Crystal record: K3Mo2O7I (P63/mmc)

K3Mo2O7I was derived from K3Mo2O7Br (P63/mmc) by replacing Br by I.

How was it computed?
PBEsol: plane-wave DFT (VASP), gave the structure
HSE03: hybrid DFT (VASP), at the PBEsol geometry
PET-OMat-S: machine-learned potential, relaxed for itself
RPBE: plane-wave DFT (Quantum ESPRESSO), at the PBEsol geometry

Computing times, on virtual CPUs of a shared server
Method | k-points | One run
PBEsol (VASP) | 4×4×1 | not given
RPBE (Quantum ESPRESSO) | 4×4×1 | 11 min on 2 CPUs
TPSS (VASP) | 4×4×1 | not given
HSE03 (VASP) | 2×2×1 | not given
PET-OMat-S | n/a | under 1 s on 1 CPU
One run is the wall time to compute the 26-atom cell from scratch, at fixed geometry with those k-points, plus any analysis of its bands, orbitals and charges, which differs between methods.

Spin-orbit coupling is left out of the properties listed below, though the crystal holds I. The formation energy's elemental references include the I2 molecule.

What does the calculation predict?
Band gap (eV): PBEsol gives 2.81, HSE03 gives 3.63, RPBE gives 2.86
Formation energy (eV/atom): PBEsol gives −2.050
Volume per atom (Å³): PBEsol gives 19.43, PET-OMat-S gives 20.83
Mean static permittivity: PBEsol gives 11.8
Bulk modulus (GPa): PBEsol gives 25, PET-OMat-S gives 22
Harmonic-mean hole mass (m_e): PBEsol gives 5.52, RPBE gives 6.00
Long-wavelength refractive index: PBEsol gives 1.77

In PBEsol the gap is direct; the valence edge is mainly I p and O p; the conduction edge is mainly Mo d and O p.

What is known of its stability?
At 0 K, PBEsol finds no imaginary vibration at the zone centre.

Where are the atoms?
{"space_group": "P63/mmc (No. 194)", "abc_angstrom": [6.096, 6.096, 15.702], "angles": [90, 90, 120], "sites": [["O", "12k", 0.1547, 0.3094, 0.0916], ["O", "2b", 0, 0, 0.25], ["K", "4f", 0.6667, 0.3333, 0.0338], ["K", "2c", 0.3333, 0.6667, 0.25], ["I", "2d", 0.6667, 0.3333, 0.25], ["Mo", "4e", 0, 0, 0.1304]]}

Mo has 4 O at 1.74 to 1.88 Å.